Relaxed structures: Ir3Si2

Superlattices of Ir3Si2 and Ir3Ge2 were built with (11-20) interfaces. Each has n planes of Si and then n of Ge, and n was varied. Each stands free: its atoms and lattice relaxed, so the two kinds of layer share one in-plane lattice. The two pure crystals are given unstrained, in the same structure.

Ir3SiGe (P2/m), 1 + 1 superlattice, relaxed in PBEsol (VASP):
{"group": "P2/m", "cell": {"a": 5.199, "b": 4.028, "c": 6.991, "beta": 90.25}, "sites": [["Ge", "2m", 0.2082, 0, 0.3345], ["Ir", "1a", 0, 0, 0], ["Ir", "1f", 0, 0.5, 0.5], ["Ir", "2m", 0.321, 0, 0.6745], ["Ir", "2n", 0.3297, 0.5, 0.1605], ["Si", "2n", 0.2022, 0.5, 0.8341]]}

Ir3SiGe (P2/c), 2 + 2 superlattice, relaxed in PBEsol (VASP):
{"group": "P2/c", "cell": {"a": 5.195, "b": 8.078, "c": 6.979, "beta": 90.11}, "sites": [["Ge", "4g", 0.2069, 0.3746, 0.9196], ["Ir", "2e", 0, 0.1167, 0.75], ["Ir", "2e", 0, 0.3661, 0.25], ["Ir", "4g", 0.3193, 0.3681, 0.5826], ["Ir", "4g", 0.3314, 0.1205, 0.084], ["Si", "4g", 0.2037, 0.1222, 0.414]]}

Ir3Ge2 (P-3m1), relaxed in PBEsol (VASP):
{"group": "P-3m1", "cell": {"a": 4.082, "c": 5.266}, "sites": [["Ge", "2d", "1/3", "2/3", 0.7936], ["Ir", "1a", 0, 0, 0], ["Ir", "2d", "1/3", "2/3", 0.3247]]}
